Relaxed structures: WMoS4

In strained WMoS4, one Mo atom in 4 was replaced by In or Sb. All runs used one cell of 24 atoms, in which the atoms and the lattice normal to the strained plane relaxed.

In substituting for Mo in WMoS4 (P-6m2), under -3% of biaxial strain in the (0001) plane, 1 in 4, relaxed in PBE+D3(BJ) (VASP):
{"group": "P-6m2", "cell": {"a": 6.113, "c": 12.305}, "sites": [["In", "1c", "1/3", "2/3", 0], ["Mo", "3j", 0.3362, 0.1681, 0], ["S", "2g", 0, 0, 0.1275], ["S", "2h", "1/3", "2/3", 0.3692], ["S", "6n", 0.3332, 0.1666, 0.369], ["S", "6n", 0.5103, 0.0207, 0.1388], ["W", "1b", 0, 0, 0.5], ["W", "3k", 0.5001, 0.0001, 0.5]]}

Sb substituting for Mo in WMoS4 (P-6m2), under -3% of biaxial strain in the (0001) plane, 1 in 4, spin-polarized, relaxed in PBE+D3(BJ) (VASP):
{"group": "P-6m2", "cell": {"a": 6.113, "c": 12.299}, "sites": [["Mo", "3j", 0.3341, 0.167, 0], ["S", "2g", 0, 0, 0.1282], ["S", "2h", "1/3", "2/3", 0.3691], ["S", "6n", 0.333, 0.1665, 0.369], ["S", "6n", 0.5102, 0.0204, 0.1376], ["Sb", "1c", "1/3", "2/3", 0], ["W", "1b", 0, 0, 0.5], ["W", "3k", 0.5001, 0.0002, 0.5]]}
